Relaxed structures: TaW2MoP4

In TaW2MoP4, one P atom in 16 (next to 3 Ta and 3 W) was replaced by S or Cl. All runs used one cell of 32 atoms, in which the atoms and the lattice relaxed.

TaW2MoP4 (P-6m2), relaxed in r2SCAN:
{"group": "P-6m2", "cell": {"a": 3.253, "c": 12.883}, "sites": [["Mo", "1a", 0, 0, 0], ["P", "2h", "1/3", "2/3", 0.1234], ["P", "2h", "1/3", "2/3", 0.3697], ["Ta", "1b", 0, 0, 0.5], ["W", "2g", 0, 0, 0.246]]}

TaW2MoP4 (P-6m2), relaxed in PBEsol:
{"group": "P-6m2", "cell": {"a": 3.227, "c": 12.87}, "sites": [["Mo", "1a", 0, 0, 0], ["P", "2h", "1/3", "2/3", 0.1229], ["P", "2h", "1/3", "2/3", 0.3698], ["Ta", "1b", 0, 0, 0.5], ["W", "2g", 0, 0, 0.2459]]}

TaW2MoP4 (P-6m2), relaxed in HSE06:
{"group": "P-6m2", "cell": {"a": 3.23, "c": 12.872}, "sites": [["Mo", "1a", 0, 0, 0], ["P", "2h", "1/3", "2/3", 0.1229], ["P", "2h", "1/3", "2/3", 0.3694], ["Ta", "1b", 0, 0, 0.5], ["W", "2g", 0, 0, 0.2457]]}

TaW2MoP4 (P-6m2), relaxed in HISS:
{"group": "P-6m2", "cell": {"a": 3.217, "c": 12.83}, "sites": [["Mo", "1a", 0, 0, 0], ["P", "2h", "1/3", "2/3", 0.1229], ["P", "2h", "1/3", "2/3", 0.3693], ["Ta", "1b", 0, 0, 0.5], ["W", "2g", 0, 0, 0.2457]]}

S substituting for P (next to 3 Ta and 3 W) in TaW2MoP4 (P-6m2), 1 in 16, relaxed in r2SCAN:
{"group": "P3m1", "cell": {"a": 6.508, "c": 12.87}, "sites": [["Mo", "1b", "1/3", "2/3", 0.0001], ["Mo", "3d", 0.3332, 0.1666, 0.0001], ["P", "1a", 0, 0, 0.1237], ["P", "1a", 0, 0, 0.63], ["P", "1a", 0, 0, 0.8762], ["P", "3d", 0, 0.5, 0.8764], ["P", "3d", 0.0002, 0.5001, 0.37], ["P", "3d", 0.5, 0, 0.63], ["P", "3d", 0.5003, 0.0006, 0.1234], ["S", "1a", 0, 0, 0.3725], ["Ta", "1b", "1/3", "2/3", 0.4998], ["Ta", "3d", 0.3338, 0.1669, 0.4999], ["W", "1b", "1/3", "2/3", 0.2462], ["W", "1b", "1/3", "2/3", 0.7537], ["W", "3d", 0.3333, 0.1667, 0.7537], ["W", "3d", 0.3337, 0.1668, 0.2458]]}

S substituting for P (next to 3 Ta and 3 W) in TaW2MoP4 (P-6m2), 1 in 16, relaxed in PBEsol:
{"group": "P3m1", "cell": {"a": 6.456, "c": 12.851}, "sites": [["Mo", "1b", "1/3", "2/3", 0.0001], ["Mo", "3d", 0.3333, 0.1666, 0.0001], ["P", "1a", 0, 0, 0.1229], ["P", "1a", 0, 0, 0.63], ["P", "1a", 0, 0, 0.8767], ["P", "3d", 0.0001, 0.5, 0.8769], ["P", "3d", 0.0002, 0.5001, 0.37], ["P", "3d", 0.5, 0.0001, 0.6298], ["P", "3d", 0.5004, 0.0007, 0.1231], ["S", "1a", 0, 0, 0.3725], ["Ta", "1b", "1/3", "2/3", 0.4998], ["Ta", "3d", 0.333, 0.1665, 0.4996], ["W", "1b", "1/3", "2/3", 0.2461], ["W", "1b", "1/3", "2/3", 0.7538], ["W", "3d", 0.3324, 0.1662, 0.246], ["W", "3d", 0.3333, 0.1667, 0.7538]]}

S substituting for P (next to 3 Ta and 3 W) in TaW2MoP4 (P-6m2), 1 in 16, relaxed in HSE06:
{"group": "P3m1", "cell": {"a": 6.461, "c": 12.854}, "sites": [["Mo", "1b", "1/3", "2/3", 0.0001], ["Mo", "3d", 0.3332, 0.1666, 0.0001], ["P", "1a", 0, 0, 0.123], ["P", "1a", 0, 0, 0.6303], ["P", "1a", 0, 0, 0.8767], ["P", "3d", 0.0001, 0.5, 0.877], ["P", "3d", 0.0003, 0.5001, 0.3696], ["P", "3d", 0.5, 0.0001, 0.6303], ["P", "3d", 0.5003, 0.0006, 0.1229], ["S", "1a", 0, 0, 0.3719], ["Ta", "1b", "1/3", "2/3", 0.4999], ["Ta", "3d", 0.3334, 0.1667, 0.4997], ["W", "1b", "1/3", "2/3", 0.246], ["W", "1b", "1/3", "2/3", 0.7541], ["W", "3d", 0.3332, 0.1666, 0.2457], ["W", "3d", 0.3332, 0.1666, 0.754]]}

S substituting for P (next to 3 Ta and 3 W) in TaW2MoP4 (P-6m2), 1 in 16, relaxed in HISS:
{"group": "P3m1", "cell": {"a": 6.435, "c": 12.814}, "sites": [["Mo", "1b", "1/3", "2/3", 0.0002], ["Mo", "3d", 0.3332, 0.1666, 0.0001], ["P", "1a", 0, 0, 0.1233], ["P", "1a", 0, 0, 0.6303], ["P", "1a", 0, 0, 0.8766], ["P", "3d", 0.0001, 0.5001, 0.8769], ["P", "3d", 0.0004, 0.5002, 0.3696], ["P", "3d", 0.5, 0.0001, 0.6304], ["P", "3d", 0.5003, 0.0005, 0.1229], ["S", "1a", 0, 0, 0.3715], ["Ta", "1b", "1/3", "2/3", 0.5], ["Ta", "3d", 0.3338, 0.1669, 0.4998], ["W", "1b", "1/3", "2/3", 0.246], ["W", "1b", "1/3", "2/3", 0.7541], ["W", "3d", 0.3333, 0.1666, 0.754], ["W", "3d", 0.334, 0.167, 0.2457]]}

Cl substituting for P (next to 3 Ta and 3 W) in TaW2MoP4 (P-6m2), 1 in 16, relaxed in r2SCAN:
{"group": "P3m1", "cell": {"a": 6.507, "c": 12.926}, "sites": [["Cl", "1a", 0, 0, 0.3771], ["Mo", "1b", "1/3", "2/3", 0.9997], ["Mo", "3d", 0.331, 0.1655, 0.9993], ["P", "1a", 0, 0, 0.1276], ["P", "1a", 0, 0, 0.629], ["P", "1a", 0, 0, 0.8753], ["P", "3d", 0.0004, 0.5002, 0.3705], ["P", "3d", 0.0008, 0.5004, 0.6308], ["P", "3d", 0.5001, 0.0003, 0.1207], ["P", "3d", 0.5002, 0.0003, 0.876], ["Ta", "1b", "1/3", "2/3", 0.5008], ["Ta", "3d", 0.3419, 0.1709, 0.502], ["W", "1b", "1/3", "2/3", 0.246], ["W", "1b", "1/3", "2/3", 0.7547], ["W", "3d", 0.3325, 0.1663, 0.7537], ["W", "3d", 0.3476, 0.1738, 0.2436]]}

Cl substituting for P (next to 3 Ta and 3 W) in TaW2MoP4 (P-6m2), 1 in 16, relaxed in PBEsol:
{"group": "P3m1", "cell": {"a": 6.453, "c": 12.901}, "sites": [["Cl", "1a", 0, 0, 0.3772], ["Mo", "1b", "1/3", "2/3", 0.9997], ["Mo", "3d", 0.3311, 0.1656, 0.9994], ["P", "1a", 0, 0, 0.1258], ["P", "1a", 0, 0, 0.6294], ["P", "1a", 0, 0, 0.8759], ["P", "3d", 0.0002, 0.5001, 0.3702], ["P", "3d", 0.0006, 0.5003, 0.6305], ["P", "3d", 0.5002, 0.0003, 0.8767], ["P", "3d", 0.5005, 0.001, 0.1212], ["Ta", "1b", "1/3", "2/3", 0.5002], ["Ta", "3d", 0.3393, 0.1696, 0.5013], ["W", "1b", "1/3", "2/3", 0.2457], ["W", "1b", "1/3", "2/3", 0.7544], ["W", "3d", 0.3327, 0.1664, 0.7538], ["W", "3d", 0.3423, 0.1711, 0.2442]]}

Cl substituting for P (next to 3 Ta and 3 W) in TaW2MoP4 (P-6m2), 1 in 16, relaxed in HSE06:
{"group": "P3m1", "cell": {"a": 6.46, "c": 12.908}, "sites": [["Cl", "1a", 0, 0, 0.3762], ["Mo", "1b", "1/3", "2/3", 0], ["Mo", "3d", 0.3309, 0.1654, 0.9993], ["P", "1a", 0, 0, 0.1269], ["P", "1a", 0, 0, 0.6291], ["P", "1a", 0, 0, 0.8757], ["P", "3d", 0.0006, 0.5003, 0.631], ["P", "3d", 0.0008, 0.5004, 0.3705], ["P", "3d", 0.5001, 0.0002, 0.8765], ["P", "3d", 0.5002, 0.0004, 0.1204], ["Ta", "1b", "1/3", "2/3", 0.5012], ["Ta", "3d", 0.3414, 0.1707, 0.5015], ["W", "1b", "1/3", "2/3", 0.2459], ["W", "1b", "1/3", "2/3", 0.7552], ["W", "3d", 0.3322, 0.1661, 0.7538], ["W", "3d", 0.3474, 0.1737, 0.2437]]}

Cl substituting for P (next to 3 Ta and 3 W) in TaW2MoP4 (P-6m2), 1 in 16, relaxed in HISS:
{"group": "P3m1", "cell": {"a": 6.434, "c": 12.869}, "sites": [["Cl", "1a", 0, 0, 0.375], ["Mo", "1b", "1/3", "2/3", 0.0001], ["Mo", "3d", 0.3308, 0.1654, 0.9993], ["P", "1a", 0, 0, 0.1274], ["P", "1a", 0, 0, 0.6288], ["P", "1a", 0, 0, 0.8755], ["P", "3d", 0.0007, 0.5003, 0.6312], ["P", "3d", 0.0012, 0.5006, 0.3708], ["P", "3d", 0.5001, 0.0001, 0.1201], ["P", "3d", 0.5001, 0.0002, 0.8763], ["Ta", "1b", "1/3", "2/3", 0.5015], ["Ta", "3d", 0.3427, 0.1713, 0.5017], ["W", "1b", "1/3", "2/3", 0.246], ["W", "1b", "1/3", "2/3", 0.7554], ["W", "3d", 0.3321, 0.1661, 0.7538], ["W", "3d", 0.3501, 0.1751, 0.2435]]}
